Relaxed structures: YScAlN3

In YScAlN3, every Y atom was replaced by Ga, Gd or Lu. Each began in the structure of YScAlN3, and the atoms and the lattice relaxed within its symmetry.

GaScAlN3 (Imm2), relaxed in LDA (VASP):
{"group": "Imm2", "cell": {"a": 2.978, "b": 4.307, "c": 8.883}, "sites": [["Al", "2a", 0, 0, 0.6664], ["Ga", "2a", 0, 0, 0.0018], ["N", "2b", 0, 0.5, 0.013], ["N", "2b", 0, 0.5, 0.3252], ["N", "2b", 0, 0.5, 0.6584], ["Sc", "2a", 0, 0, 0.3352]]}
